Relaxed structures: Rh2Co4Ni

Biaxial strain was applied to Rh2Co4Ni in the (100) plane. Positive strain is tensile. Indices refer to the conventional cell of the ordered crystal (Imm2). The atoms and the rest of the lattice relaxed, so that the only stress is the imposed one.

Rh2Co4Ni (Imm2), -0.8% biaxial strain in the (100) plane, spin-polarized, relaxed in PBE:
{"group": "Imm2", "cell": {"a": 2.609, "b": 3.561, "c": 17.865}, "sites": [["Co", "2a", 0, 0, 0.0046], ["Co", "2a", 0, 0, 0.1398], ["Co", "2a", 0, 0, 0.5715], ["Co", "2a", 0, 0, 0.7057], ["Ni", "2a", 0, 0, 0.4356], ["Rh", "2a", 0, 0, 0.2815], ["Rh", "2a", 0, 0, 0.8614]]}

Rh2Co4Ni (Imm2), -1.6% biaxial strain in the (100) plane, spin-polarized, relaxed in PBE:
{"group": "Imm2", "cell": {"a": 2.625, "b": 3.533, "c": 17.721}, "sites": [["Co", "2a", 0, 0, 0.0046], ["Co", "2a", 0, 0, 0.1397], ["Co", "2a", 0, 0, 0.5715], ["Co", "2a", 0, 0, 0.7057], ["Ni", "2a", 0, 0, 0.4356], ["Rh", "2a", 0, 0, 0.2816], ["Rh", "2a", 0, 0, 0.8613]]}

Rh2Co4Ni (Imm2), -2.4% biaxial strain in the (100) plane, spin-polarized, relaxed in PBE:
{"group": "Imm2", "cell": {"a": 2.643, "b": 3.504, "c": 17.577}, "sites": [["Co", "2a", 0, 0, 0.0046], ["Co", "2a", 0, 0, 0.1397], ["Co", "2a", 0, 0, 0.5714], ["Co", "2a", 0, 0, 0.7058], ["Ni", "2a", 0, 0, 0.4355], ["Rh", "2a", 0, 0, 0.2817], ["Rh", "2a", 0, 0, 0.8613]]}

Rh2Co4Ni (Imm2), -2.4% biaxial strain in the (100) plane, other dimensions held, spin-polarized, relaxed in PBE:
{"group": "Imm2", "cell": {"a": 2.594, "b": 3.504, "c": 17.577}, "sites": [["Co", "2a", 0, 0, 0.0046], ["Co", "2a", 0, 0, 0.1396], ["Co", "2a", 0, 0, 0.5715], ["Co", "2a", 0, 0, 0.7057], ["Ni", "2a", 0, 0, 0.4358], ["Rh", "2a", 0, 0, 0.2814], ["Rh", "2a", 0, 0, 0.8614]]}
